Relaxed structures: VFeSb

Films of VFeSb were cut with (10-10) or (11-20) faces. Each has the bulk's composition, and bare surfaces. The in-plane lattice was held at the bulk's, and all atoms relaxed.

VFeSb (P63/mmc), spin-polarized, relaxed in r2SCAN:
{"group": "P6_3/mmc", "cell": {"a": 4.4, "c": 5.367}, "sites": [["Fe", "2c", "1/3", "2/3", 0.25], ["Sb", "2d", "1/3", "2/3", 0.75], ["V", "2a", 0, 0, 0]]}

The (10-10) surface of VFeSb (P63/mmc), 11.3 Å film, spin-polarized, relaxed in r2SCAN:
18
Lattice="4.4003 0 0 0 5.3673 0 0 0 23.0162" pbc="T T F"
Sb 0 4.025 6.231
Fe 0 1.342 6.408
V 2.2 2.7 7.759
V 2.2 5.351 7.759
Fe 0 4.025 8.817
Sb 0 1.342 8.949
Fe 2.2 1.342 10.239
Sb 2.2 4.025 10.227
V 0 0 11.508
V 0 2.684 11.508
Sb 2.2 1.342 12.789
Fe 2.2 4.025 12.777
Sb 0 4.025 14.067
Fe 0 1.342 14.2
V 2.2 0.017 15.257
V 2.2 2.667 15.257
Fe 0 4.025 16.609
Sb 0 1.342 16.785

The (10-10) surface of VFeSb (P63/mmc), 11.3 Å film, spin-polarized, relaxed in PBEsol (doubtful):
18
Lattice="4.3375 0 0 0 5.1967 0 0 0 23.0162" pbc="T T F"
Sb 0 3.898 6.331
Fe 0 1.299 6.582
V 2.169 0.015 7.764
V 2.169 2.583 7.764
Fe 0 3.898 8.943
Sb 0 1.299 9.05
Sb 2.169 3.898 10.242
Fe 2.169 1.299 10.262
V 0 0 11.508
V 0 2.598 11.508
Sb 2.169 1.299 12.774
Fe 2.169 3.898 12.754
Sb 0 3.898 13.967
Fe 0 1.299 14.074
V 2.169 2.614 15.253
V 2.169 5.181 15.253
Fe 0 3.898 16.434
Sb 0 1.299 16.685

The (11-20) surface of VFeSb (P63/mmc), 8.7 Å film, spin-polarized, relaxed in r2SCAN (doubtful):
24
Lattice="5.3673 0 0 0 7.6216 0 0 0 19.5057" pbc="T T F"
Sb 1.342 1.456 5.964
Sb 4.025 6.165 5.964
Fe 4.025 1.288 6.46
Fe 1.342 6.333 6.46
V 0 3.811 6.717
V 2.684 3.811 6.717
V 0 0 8.284
V 2.684 0 8.284
Fe 1.342 2.437 8.501
Fe 4.025 5.185 8.501
Sb 4.025 2.547 8.777
Sb 1.342 5.074 8.777
Sb 1.342 1.263 10.729
Sb 4.025 6.358 10.729
Fe 4.025 1.374 11.005
Fe 1.342 6.248 11.005
V 0 3.811 11.222
V 2.684 3.811 11.222
V 0 0 12.789
V 2.684 0 12.789
Fe 1.342 2.523 13.046
Fe 4.025 5.099 13.046
Sb 4.025 2.355 13.542
Sb 1.342 5.267 13.542
